Relaxed structures: BaSn2Ge2

One point defect at a time was put into BaSn2Ge2: Ge-on-Sn antisite; Ba vacancy; C interstitial. The perfect cell has 25 atoms. Its lattice was held, and the atoms relaxed.

BaSn2Ge2 (I4/mmm), relaxed in r2SCAN:
{"group": "I4/mmm", "cell": {"a": 5.005, "c": 11.433}, "sites": [["Ba", "2a", 0, 0, 0], ["Ge", "4e", 0, 0, 0.3752], ["Sn", "4d", 0, 0.5, 0.25]]}

BaSn2Ge2 (I4/mmm), relaxed in PBEsol:
{"group": "I4/mmm", "cell": {"a": 4.906, "c": 11.474}, "sites": [["Ba", "2a", 0, 0, 0], ["Ge", "4e", 0, 0, 0.3817], ["Sn", "4d", 0, 0.5, 0.25]]}

A neutral Ge-on-Sn antisite in BaSn2Ge2 (I4/mmm), 25-atom cell, relaxed in r2SCAN:
{"group": "I-4", "cell": {"a": 11.192, "c": 11.433}, "sites": [["Ba", "2d", 0, 0.5, 0.75], ["Ba", "8g", 0.097, 0.8023, 0.2537], ["Ge", "2b", 0, 0, 0.5], ["Ge", "4f", 0, 0.5, 0.1241], ["Ge", "8g", 0.0951, 0.8093, 0.6159], ["Ge", "8g", 0.1, 0.8017, 0.8705], ["Sn", "2a", 0, 0, 0], ["Sn", "8g", 0.1023, 0.2991, 0.998], ["Sn", "8g", 0.1029, 0.3024, 0.5007]]}

A neutral Ge-on-Sn antisite in BaSn2Ge2 (I4/mmm), 25-atom cell, relaxed in PBEsol:
{"group": "I-4", "cell": {"a": 10.97, "c": 11.474}, "sites": [["Ba", "2d", 0, 0.5, 0.75], ["Ba", "8g", 0.0983, 0.8011, 0.2541], ["Ge", "2b", 0, 0, 0.5], ["Ge", "4f", 0, 0.5, 0.1308], ["Ge", "8g", 0.0977, 0.8023, 0.8589], ["Ge", "8g", 0.098, 0.8077, 0.6192], ["Sn", "2a", 0, 0, 0], ["Sn", "8g", 0.1004, 0.2956, 0], ["Sn", "8g", 0.1031, 0.305, 0.503]]}

A neutral Ba vacancy in BaSn2Ge2 (I4/mmm), 25-atom cell, relaxed in r2SCAN:
{"group": "I4/m", "cell": {"a": 11.192, "c": 11.433}, "sites": [["Ba", "8h", 0.1015, 0.297, 0.5], ["Ge", "4e", 0, 0, 0.3756], ["Ge", "16i", 0.1077, 0.3053, 0.1214], ["Sn", "4d", 0, 0.5, 0.25], ["Sn", "16i", 0.0946, 0.8012, 0.2396]]}

A neutral Ba vacancy in BaSn2Ge2 (I4/mmm), 25-atom cell, relaxed in PBEsol:
{"group": "I4/m", "cell": {"a": 10.97, "c": 11.474}, "sites": [["Ba", "8h", 0.1018, 0.2984, 0.5], ["Ge", "4e", 0, 0, 0.3822], ["Ge", "16i", 0.1058, 0.3035, 0.1181], ["Sn", "4d", 0, 0.5, 0.25], ["Sn", "16i", 0.0959, 0.8008, 0.2428]]}

A neutral C interstitial in BaSn2Ge2 (I4/mmm), 25-atom cell, relaxed in r2SCAN:
{"group": "I4", "cell": {"a": 11.192, "c": 11.433}, "sites": [["Ba", "2a", 0, 0, 0.1967], ["Ba", "8c", 0.0819, 0.268, 0.6972], ["C", "2a", 0, 0, 0.6975], ["Ge", "2a", 0, 0, 0.535], ["Ge", "2a", 0, 0, 0.86], ["Ge", "8c", 0.0987, 0.3006, 0.3164], ["Ge", "8c", 0.0992, 0.3003, 0.078], ["Sn", "4b", 0, 0.5, 0.4473], ["Sn", "8c", 0.1064, 0.7862, 0.9601], ["Sn", "8c", 0.1066, 0.7866, 0.4343]]}

A neutral C interstitial in BaSn2Ge2 (I4/mmm), 25-atom cell, relaxed in PBEsol:
{"group": "I4", "cell": {"a": 10.97, "c": 11.474}, "sites": [["Ba", "2a", 0, 0, 0.1971], ["Ba", "8c", 0.0835, 0.269, 0.6972], ["C", "2a", 0, 0, 0.6972], ["Ge", "2a", 0, 0, 0.535], ["Ge", "2a", 0, 0, 0.8594], ["Ge", "8c", 0.1002, 0.3011, 0.3125], ["Ge", "8c", 0.1003, 0.3011, 0.0819], ["Sn", "4b", 0, 0.5, 0.4473], ["Sn", "8c", 0.1054, 0.7866, 0.9601], ["Sn", "8c", 0.1054, 0.7867, 0.4344]]}
